Relaxed structures: CsAuF4

In CsAuF4, one Au atom in 4 (site 2 of 2) was replaced by Mg, Co or Pt. All runs used one cell of 24 atoms, in which the atoms and the lattice relaxed.

CsAuF4 (C2/m), relaxed in r2SCAN:
{"group": "C2/m", "cell": {"a": 8.551, "b": 12.676, "c": 5.386, "beta": 129.03}, "sites": [["Au", "2c", 0, 0, 0.5], ["Au", "2d", 0, 0.5, 0.5], ["Cs", "4g", 0, 0.2162, 0], ["F", "4h", 0, 0.3472, 0.5], ["F", "4i", 0.2096, 0, 0.2095], ["F", "8j", 0.2015, 0.1101, 0.7016]]}

CsAuF4 (started in C2/m), relaxed in PBEsol (doubtful: it relaxed to a cell whose proportions differ from the given one's by over 8%):
{"group": "Immm", "cell": {"a": 5.497, "b": 6.701, "c": 12.462}, "sites": [["Au", "2b", 0, 0.5, 0.5], ["Au", "2d", 0, 0.5, 0], ["Cs", "4i", 0, 0, 0.2168], ["F", "4g", 0, 0.2124, 0], ["F", "4j", 0, 0.5, 0.1551], ["F", "8l", 0, 0.3011, 0.3879]]}

Mg substituting for Au (site 2 of 2) in CsAuF4 (C2/m), 1 in 4, spin-polarized, relaxed in r2SCAN:
{"group": "C2/m", "cell": {"a": 8.4, "b": 12.829, "c": 8.429, "beta": 101.8}, "sites": [["Au", "2a", 0, 0, 0], ["Au", "2b", 0, 0.5, 0], ["Au", "2d", 0, 0.5, 0.5], ["Cs", "8j", 0.2481, 0.2138, 0.2575], ["F", "4g", 0, 0.3492, 0], ["F", "4h", 0, 0.1485, 0.5], ["F", "4i", 0.1443, 0, 0.3552], ["F", "4i", 0.1477, 0.5, 0.8541], ["F", "8j", 0.0976, 0.3921, 0.3917], ["F", "8j", 0.1077, 0.1084, 0.9027], ["Mg", "2c", 0, 0, 0.5]]}

Mg substituting for Au (site 2 of 2) in CsAuF4 (C2/m), 1 in 4, spin-polarized, relaxed in PBEsol (doubtful: it relaxed to a cell whose proportions differ from the given one's by over 8%):
{"group": "C2/m", "cell": {"a": 8.485, "b": 12.619, "c": 8.509, "beta": 101.06}, "sites": [["Au", "2a", 0, 0, 0], ["Au", "2b", 0, 0.5, 0], ["Au", "2d", 0, 0.5, 0.5], ["Cs", "8j", 0.2481, 0.2131, 0.26], ["F", "4g", 0, 0.347, 0], ["F", "4h", 0, 0.1514, 0.5], ["F", "4i", 0.1451, 0, 0.3562], ["F", "4i", 0.1461, 0.5, 0.8543], ["F", "8j", 0.0957, 0.3906, 0.3916], ["F", "8j", 0.1077, 0.1103, 0.905], ["Mg", "2c", 0, 0, 0.5]]}

Co substituting for Au (site 2 of 2) in CsAuF4 (C2/m), 1 in 4, spin-polarized, relaxed in r2SCAN:
{"group": "C2/m", "cell": {"a": 8.496, "b": 12.683, "c": 8.486, "beta": 101.43}, "sites": [["Au", "2a", 0, 0, 0], ["Au", "2b", 0, 0.5, 0], ["Au", "2d", 0, 0.5, 0.5], ["Co", "2c", 0, 0, 0.5], ["Cs", "8j", 0.2486, 0.2143, 0.2527], ["F", "4g", 0, 0.3473, 0], ["F", "4h", 0, 0.144, 0.5], ["F", "4i", 0.1385, 0, 0.3634], ["F", "4i", 0.1471, 0.5, 0.8536], ["F", "8j", 0.1008, 0.3903, 0.3966], ["F", "8j", 0.1022, 0.1098, 0.8981]]}

Co substituting for Au (site 2 of 2) in CsAuF4 (C2/m), 1 in 4, spin-polarized, relaxed in PBEsol (doubtful):
{"group": "C2/m", "cell": {"a": 8.62, "b": 12.419, "c": 8.622, "beta": 100.59}, "sites": [["Au", "2a", 0, 0, 0], ["Au", "2b", 0, 0.5, 0], ["Au", "2d", 0, 0.5, 0.5], ["Co", "2c", 0, 0, 0.5], ["Cs", "8j", 0.2476, 0.215, 0.252], ["F", "4g", 0, 0.3444, 0], ["F", "4h", 0, 0.142, 0.5], ["F", "4i", 0.1343, 0, 0.3692], ["F", "4i", 0.146, 0.5, 0.8553], ["F", "8j", 0.0968, 0.3874, 0.3965], ["F", "8j", 0.1015, 0.1124, 0.9006]]}

Pt substituting for Au (site 2 of 2) in CsAuF4 (C2/m), 1 in 4, spin-polarized, relaxed in r2SCAN:
{"group": "C2/m", "cell": {"a": 8.6, "b": 12.592, "c": 8.598, "beta": 102.14}, "sites": [["Au", "2a", 0, 0, 0], ["Au", "2b", 0, 0.5, 0], ["Au", "2d", 0, 0.5, 0.5], ["Cs", "8j", 0.2496, 0.283, 0.7504], ["F", "4g", 0, 0.3463, 0], ["F", "4h", 0, 0.1518, 0.5], ["F", "4i", 0.1426, 0, 0.3578], ["F", "4i", 0.1444, 0.5, 0.8559], ["F", "8j", 0.0982, 0.3887, 0.3991], ["F", "8j", 0.1006, 0.1112, 0.9014], ["Pt", "2c", 0, 0, 0.5]]}

Pt substituting for Au (site 2 of 2) in CsAuF4 (C2/m), 1 in 4, spin-polarized, relaxed in PBEsol (doubtful: it relaxed to a cell whose proportions differ from the given one's by over 8%):
{"group": "C2/m", "cell": {"a": 8.718, "b": 12.373, "c": 8.723, "beta": 101.57}, "sites": [["Au", "2a", 0, 0, 0], ["Au", "2b", 0, 0.5, 0], ["Au", "2d", 0, 0.5, 0.5], ["Cs", "8j", 0.2493, 0.2819, 0.7507], ["F", "4g", 0, 0.3439, 0], ["F", "4h", 0, 0.1542, 0.5], ["F", "4i", 0.1415, 0, 0.3597], ["F", "4i", 0.1435, 0.5, 0.8581], ["F", "8j", 0.0958, 0.3868, 0.3993], ["F", "8j", 0.0991, 0.1132, 0.9026], ["Pt", "2c", 0, 0, 0.5]]}
